Relaxed structures: Nb2CoCuSn2

Films of Nb2CoCuSn2 with (11-20) faces were cut to different thicknesses. Each has the bulk's composition, and bare surfaces. The in-plane lattice was held at the bulk's, and all atoms relaxed.

The (11-20) surface of Nb2CoCuSn2 (P3m1), 4.3 Å film, relaxed in PBEsol (Quantum ESPRESSO):
12
Lattice="6.0337 0 0 0 7.5247 0 0 0 15.1744" pbc="T T F"
Sn 1.412 6.041 6.001
Sn 4.429 1.547 6.128
Cu 4.429 6 6.402
Co 1.412 1.453 6.652
Nb 2.851 3.767 7.151
Nb 6.006 3.766 7.151
Nb 2.851 0.004 8.023
Nb 6.006 0.004 8.023
Co 1.412 5.215 8.522
Cu 4.429 2.238 8.773
Sn 4.429 5.31 9.046
Sn 1.412 2.279 9.174

The (11-20) surface of Nb2CoCuSn2 (P3m1), 6.5 Å film, relaxed in PBEsol (Quantum ESPRESSO):
18
Lattice="6.0337 0 0 0 7.5247 0 0 0 17.3488" pbc="T T F"
Sn 4.348 1.379 6.263
Sn 1.48 6.254 6.276
Cu 4.386 6.275 6.379
Co 0.854 1.176 6.736
Nb 0.123 3.736 6.735
Nb 3.062 3.913 6.77
Nb 0.071 0.05 8.674
Sn 1.755 2.405 8.674
Cu 4.442 2.384 8.674
Co 1.132 5.006 8.674
Sn 4.658 5.112 8.674
Nb 2.952 7.297 8.674
Co 0.854 1.176 10.613
Nb 0.123 3.736 10.614
Nb 3.062 3.913 10.579
Cu 4.386 6.275 10.97
Sn 4.348 1.379 11.086
Sn 1.48 6.254 11.072

The (11-20) surface of Nb2CoCuSn2 (P3m1), 8.7 Å film, relaxed in PBEsol (Quantum ESPRESSO):
24
Lattice="6.0337 0 0 0 7.5247 0 0 0 19.5232" pbc="T T F"
Sn 4.46 1.377 6.215
Sn 1.5 6.245 6.219
Cu 4.327 6.174 6.418
Co 1.033 1.267 6.738
Nb 0.101 3.759 6.713
Nb 2.998 3.826 6.751
Nb 0.045 0.03 8.449
Nb 3.025 7.466 8.449
Cu 4.265 2.465 8.604
Co 1.092 5.011 8.562
Sn 4.577 5.012 8.787
Sn 1.586 2.516 8.856
Sn 4.577 1.249 10.736
Sn 1.586 6.279 10.667
Cu 4.265 6.227 10.919
Co 1.092 1.249 10.961
Nb 3.025 3.703 11.075
Nb 0.045 3.792 11.074
Nb 2.998 0.064 12.772
Co 1.033 5.03 12.785
Nb 0.101 7.521 12.81
Cu 4.327 2.411 13.105
Sn 1.5 2.482 13.304
Sn 4.46 5.14 13.308
